Relaxed structures: BaSrZr2O6

The crystal structure of BaSrZr2O6 was changed from I-42m to Cmmm, Pmm2 or P4/mmm. The composition was held, and the atoms and the lattice relaxed within each structure's symmetry.

BaSrZr2O6 (I-42m), unstable to distortion according to a learned potential, relaxed in PBEsol (VASP):
{"group": "I-42m", "cell": {"a": 5.814, "c": 8.377}, "sites": [["Ba", "2b", 0, 0, 0.5], ["O", "4c", 0, 0.5, 0], ["O", "8i", 0.2029, 0.2029, 0.7607], ["Sr", "2a", 0, 0, 0], ["Zr", "4d", 0, 0.5, 0.25]]}

BaSrZr2O6 (P4/mmm), unstable to distortion according to a learned potential, relaxed in PBEsol (VASP):
{"group": "P4/mmm", "cell": {"a": 4.158, "c": 8.315}, "sites": [["Ba", "1c", 0.5, 0.5, 0], ["O", "1a", 0, 0, 0], ["O", "1b", 0, 0, 0.5], ["O", "4i", 0, 0.5, 0.2558], ["Sr", "1d", 0.5, 0.5, 0.5], ["Zr", "2g", 0, 0, 0.2528]]}
